Relaxed structures: HfTiSi2

In HfTiSi2, every Si atom was replaced by C or Ge. Each began in the structure of HfTiSi2, and the atoms and the lattice relaxed within its symmetry.

HfTiSi2 (Cmmm), unstable to distortion according to a learned potential, relaxed in PBEsol (Quantum ESPRESSO):
{"group": "Cmmm", "cell": {"a": 3.746, "b": 4.403, "c": 7.571}, "sites": [["Hf", "2a", 0, 0, 0], ["Si", "4l", 0, 0.5, 0.263], ["Ti", "2d", 0, 0, 0.5]]}

HfTiC2 (Cmmm), unstable to distortion according to a learned potential, relaxed in PBEsol (Quantum ESPRESSO):
{"group": "Cmmm", "cell": {"a": 3.241, "b": 4.837, "c": 5.932}, "sites": [["C", "4l", 0, 0.5, 0.2619], ["Hf", "2a", 0, 0, 0], ["Ti", "2d", 0, 0, 0.5]]}

HfTiGe2 (Cmmm), unstable to distortion according to a learned potential, relaxed in PBEsol (Quantum ESPRESSO):
{"group": "Cmmm", "cell": {"a": 3.798, "b": 4.763, "c": 7.477}, "sites": [["Ge", "4l", 0, 0.5, 0.2622], ["Hf", "2a", 0, 0, 0], ["Ti", "2d", 0, 0, 0.5]]}

HfTiGe2 (Cmmm), held on the lattice of HfTiSi2, relaxed in PBEsol (Quantum ESPRESSO):
{"group": "Cmmm", "cell": {"a": 3.745, "b": 4.404, "c": 7.571}, "sites": [["Ge", "4l", 0, 0.5, 0.2626], ["Hf", "2a", 0, 0, 0], ["Ti", "2d", 0, 0, 0.5]]}
